Relaxed structures: V2Pt2S3Se5

In V2Pt2S3Se5, one S atom in 6 (site 2 of 3) was replaced by P, Cl or Te. All runs used one cell of 24 atoms, in which the atoms and the lattice relaxed.

V2Pt2S3Se5 (Cm), spin-polarized, relaxed in r2SCAN+D3(BJ):
{"group": "Cm", "cell": {"a": 23.728, "b": 3.544, "c": 5.859, "beta": 102.45}, "sites": [["Pt", "2a", 0.2514, 0, 0.2875], ["Pt", "2a", 0.4955, 0, 0.5208], ["S", "2a", 0.1871, 0.5, 0.3742], ["S", "2a", 0.3181, 0, 0.6689], ["S", "2a", 0.4321, 0.5, 0.6025], ["Se", "2a", 0.0522, 0, 0.378], ["Se", "2a", 0.0677, 0.5, 0.9059], ["Se", "2a", 0.1969, 0, 0.8715], ["Se", "2a", 0.3076, 0.5, 0.1431], ["Se", "2a", 0.4389, 0, 0.1049], ["V", "2a", 0.2549, 0.5, 0.7032], ["V", "2a", 0.4969, 0.5, 0.9396]]}

V2Pt2S3Se5 (started in Cm), spin-polarized, relaxed in rVV10 (doubtful: it relaxed to a cell whose proportions differ from the given one's by over 8%):
24
Lattice="-1.6798 3.5966 5.7594 1.679 3.5962 -5.7594 -10.289 -1.7969 -5.8022" pbc="T T T"
Pt -9.409 0.001 -8.498
Pt -9.409 3.598 -8.498
S -8.213 1.8 -7.273
Pt -3.964 3.597 -7.036
V -10.13 1.8 -6.109
S -2.756 1.799 -5.762
S -6.003 3.597 -5.592
V -4.733 1.799 -4.688
Se -9.189 0.002 -4.482
Se -9.19 3.598 -4.482
Se -0.082 3.596 -4.2
Se -3.791 0.001 -3.045
Se -3.791 3.597 -3.045
Se -6.592 1.799 -2.786
Se -6.593 5.395 -2.786
S -9.893 1.8 -1.513
Se -1.287 1.798 -1.303
Pt -5.643 3.597 -1.276
Se -1.287 5.394 -1.303
V -11.809 1.8 -0.349
S -4.435 1.799 -0.002
S -7.683 3.597 0.167
V -6.413 1.799 1.071
Se -1.761 3.596 1.559

P substituting for S (site 2 of 3) in V2Pt2S3Se5 (Cm), 1 in 6, spin-polarized, relaxed in r2SCAN+D3(BJ):
24
Lattice="-1.6412 3.5346 5.6138 1.6411 3.5199 -5.6049 -10.3361 -1.7709 -5.7339" pbc="T T T"
Pt -9.451 -0.009 -8.33
Pt -9.444 3.507 -8.297
P -8.215 1.732 -7.15
Pt -4.046 3.513 -6.894
V -10.204 1.681 -6.071
S -2.839 1.756 -5.674
S -6.062 3.514 -5.511
V -4.791 1.758 -4.601
Se -9.238 3.515 -4.453
Se -9.219 0.051 -4.406
Se -0.035 3.537 -4.041
Se -3.86 -0.016 -2.999
Se -3.856 3.525 -2.991
Se -6.614 1.765 -2.742
Se -6.621 5.283 -2.742
S -9.901 1.769 -1.54
Se -1.278 1.767 -1.34
Pt -5.68 3.525 -1.282
Se -1.217 5.292 -1.244
V -11.79 1.838 -0.393
S -4.48 1.756 -0.07
S -7.696 3.531 0.101
V -6.431 1.759 1.002
Se -1.737 3.513 1.499

P substituting for S (site 2 of 3) in V2Pt2S3Se5 (Cm), 1 in 6, spin-polarized, relaxed in rVV10 (doubtful: it relaxed to a cell whose proportions differ from the given one's by over 8%):
24
Lattice="-1.6632 3.5841 5.7525 1.6611 3.5699 -5.7444 -10.2867 -1.792 -5.8229" pbc="T T T"
Pt -9.408 -0.003 -8.479
Pt -9.408 3.558 -8.434
P -8.153 1.761 -7.264
Pt -3.992 3.565 -7.046
V -10.159 1.688 -6.157
S -2.765 1.783 -5.777
S -6.03 3.565 -5.6
V -4.738 1.784 -4.7
Se -9.167 0.036 -4.459
Se -9.186 3.573 -4.525
Se -0.055 3.59 -4.15
Se -3.798 -0.019 -3.07
Se -3.792 3.583 -3.063
Se -6.6 1.791 -2.809
Se -6.613 5.357 -2.805
S -9.865 1.803 -1.506
Se -1.33 1.785 -1.364
Pt -5.644 3.575 -1.296
Se -1.253 5.371 -1.237
V -11.775 1.904 -0.363
S -4.43 1.782 -0.035
S -7.683 3.583 0.149
V -6.407 1.786 1.034
Se -1.787 3.558 1.532

Cl substituting for S (site 2 of 3) in V2Pt2S3Se5 (Cm), 1 in 6, spin-polarized, relaxed in r2SCAN+D3(BJ):
24
Lattice="-1.6554 3.5336 5.7131 1.6521 3.5337 -5.714 -10.3368 -1.7613 -5.818" pbc="T T T"
Cl -8.334 1.767 -7.285
Pt -3.99 3.537 -7.001
V -10.322 1.663 -5.837
S -2.808 1.769 -5.762
S -5.999 3.54 -5.594
V -4.752 1.77 -4.654
Se -9.247 3.586 -4.534
Se -9.171 -0.017 -4.45
Se -0.077 3.543 -4.209
Se -3.84 0.001 -3.025
Se -3.838 3.541 -3.028
Pt -11.125 0.052 -2.875
Pt -11.148 3.481 -2.904
Se -6.57 1.77 -2.756
Se -6.581 5.301 -2.75
S -9.955 1.789 -1.65
Se -1.253 1.785 -1.394
Pt -5.643 3.535 -1.288
Se -1.184 5.301 -1.319
V -11.848 1.856 -0.447
S -4.461 1.771 -0.042
S -7.651 3.533 0.119
V -6.407 1.77 1.062
Se -1.857 3.507 1.588

Cl substituting for S (site 2 of 3) in V2Pt2S3Se5 (Cm), 1 in 6, spin-polarized, relaxed in rVV10 (doubtful: it relaxed to a cell whose proportions differ from the given one's by over 8%):
24
Lattice="-1.6641 3.5905 5.8357 1.6648 3.5963 -5.8389 -10.253 -1.7951 -5.8994" pbc="T T T"
Cl -8.233 1.815 -7.325
Pt -3.926 3.599 -7.146
S -2.726 1.8 -5.865
S -5.948 3.602 -5.67
V -4.69 1.798 -4.752
Se -9.162 3.628 -4.591
Se -9.083 -0.055 -4.508
Se -0.095 3.609 -4.288
Se -3.758 -0.002 -3.094
Se -3.751 3.604 -3.102
Pt -11.066 0.076 -2.879
Pt -11.091 3.517 -2.913
Se -6.54 1.8 -2.825
Se -6.554 5.39 -2.82
S -9.865 1.824 -1.616
Se -1.294 1.801 -1.404
Pt -5.59 3.596 -1.31
Se -1.199 5.392 -1.303
V -11.778 1.899 -0.432
S -4.39 1.8 -0.019
V 0.003 3.455 -0.006
S -7.613 3.592 0.162
V -6.358 1.798 1.085
Se -1.904 3.56 1.564

Te substituting for S (site 2 of 3) in V2Pt2S3Se5 (Cm), 1 in 6, spin-polarized, relaxed in r2SCAN+D3(BJ):
24
Lattice="-1.6678 3.5669 5.6389 1.6675 3.5668 -5.6389 -10.6158 -1.7829 -5.7964" pbc="T T T"
Pt -9.808 -0.024 -8.464
Pt -9.809 3.592 -8.464
Te -8.286 1.784 -7.204
Pt -4.094 3.567 -6.93
S -2.91 1.786 -5.705
S -6.104 3.573 -5.528
V -4.858 1.783 -4.613
Se -9.61 0.011 -4.522
Se -9.61 3.557 -4.523
Se -0.105 3.567 -4.092
Se -3.936 0.002 -3.005
Se -3.931 3.566 -3.005
Se -6.65 5.348 -2.758
Se -6.697 1.786 -2.738
S -10.302 1.784 -1.634
Se -1.328 1.776 -1.33
Pt -5.755 3.567 -1.29
Se -1.329 5.357 -1.328
V 0.025 3.566 -0.285
S -4.566 1.781 -0.076
S -7.77 3.561 0.109
V -6.503 1.784 1.018
Se -1.868 3.566 1.484
V -1.591 3.567 5.326

Te substituting for S (site 2 of 3) in V2Pt2S3Se5 (Cm), 1 in 6, spin-polarized, relaxed in rVV10 (doubtful: it relaxed to a cell whose proportions differ from the given one's by over 8%):
24
Lattice="-1.6843 3.6146 5.779 1.684 3.6145 -5.779 -10.5469 -1.8067 -5.8891" pbc="T T T"
Pt -9.751 -0.021 -8.611
Pt -9.751 3.636 -8.611
Te -8.195 1.807 -7.306
Pt -4.032 3.615 -7.089
S -2.829 1.811 -5.814
S -6.066 3.619 -5.62
V -4.797 1.808 -4.719
Se -9.537 0.014 -4.585
Se -9.537 3.602 -4.586
Se -0.138 3.615 -4.199
Se -3.862 -0.001 -3.085
Se -3.854 3.616 -3.084
Se -6.675 1.811 -2.811
Se -6.626 5.419 -2.834
S -10.241 1.808 -1.598
Se -1.367 1.802 -1.329
Pt -5.708 3.615 -1.309
Se -1.367 5.427 -1.328
V 0.011 3.615 -0.292
S -4.505 1.805 -0.044
S -7.749 3.61 0.158
V -6.468 1.807 1.045
Se -1.911 3.614 1.515
V -1.611 3.614 5.466
